Relaxed structures: Na2BaMgPNO8

A uniaxial stress strained Na2BaMgPNO8 along [11-20]. Positive strain is tensile. Indices refer to the conventional cell of the ordered crystal (P3). The atoms and the rest of the lattice relaxed, so that the only stress is the imposed one.

Na2BaMgPNO8 (P3), +1.2% uniaxial strain along [11-20], relaxed in PBE (VASP):
14
Lattice="2.634 -0.0039 4.4904 2.635 0.0017 -4.491 -0.003 7.2741 -0.0045" pbc="T T T"
Ba 2.631 3.585 -4.487
Mg 2.634 7.202 -4.484
O 2.924 1.267 -2.821
N 2.637 1.776 -1.507
O 2.63 3.097 -1.514
Na 2.64 6.388 -1.494
O 1.365 1.263 -1.091
O 3.644 1.28 -0.611
O 1.544 5.948 0.511
O 4.022 5.961 1.062
Na 2.626 1.508 1.494
O 2.635 3.887 1.506
P 2.628 5.425 1.498
O 2.302 5.962 2.919

Na2BaMgPNO8 (P3), +2.4% uniaxial strain along [11-20], relaxed in PBE (VASP):
14
Lattice="2.6639 -0.0083 4.4722 2.6675 0.0042 -4.4743 -0.0057 7.2523 -0.0102" pbc="T T T"
Mg 2.665 7.179 -4.461
O 2.968 1.261 -2.825
N 2.671 1.776 -1.51
O 2.657 3.096 -1.526
Na 2.678 6.363 -1.487
O 1.403 1.256 -1.096
O 3.685 1.288 -0.615
Ba 5.323 3.565 0
O 1.557 5.92 0.509
O 4.047 5.944 1.05
Na 2.648 1.495 1.487
O 2.665 3.868 1.508
P 2.653 5.406 1.491
O 2.325 5.95 2.909

Na2BaMgPNO8 (P3), +3.6% uniaxial strain along [11-20], relaxed in PBE (VASP):
14
Lattice="2.6931 -0.0119 4.4568 2.7009 0.0055 -4.4615 -0.0087 7.2302 -0.0141" pbc="T T T"
Mg 2.696 7.152 -4.44
O 3.012 1.256 -2.832
N 2.704 1.776 -1.514
O 2.685 3.095 -1.538
Na 2.717 6.339 -1.478
O 1.441 1.25 -1.104
O 3.723 1.294 -0.62
Ba 5.38 3.549 -0.001
O 1.572 5.894 0.509
O 4.072 5.926 1.039
Na 2.668 1.479 1.477
O 2.693 3.85 1.513
P 2.679 5.387 1.486
O 2.35 5.939 2.901

Na2BaMgPNO8 (P3), +3.6% uniaxial strain along [11-20], other dimensions held, relaxed in PBE (VASP):
14
Lattice="2.697 0 4.509 2.697 0 -4.509 0 7.3 0" pbc="T T T"
Ba 2.69 3.587 -4.498
Mg 2.699 7.205 -4.475
O 3.008 1.263 -2.852
N 2.702 1.783 -1.527
O 2.686 3.102 -1.549
Na 2.717 6.415 -1.479
O 1.434 1.26 -1.117
O 3.719 1.299 -0.628
O 1.581 5.963 0.543
O 4.083 5.99 1.066
Na 2.678 1.518 1.498
O 2.701 3.914 1.538
P 2.689 5.453 1.519
O 2.372 5.998 2.944
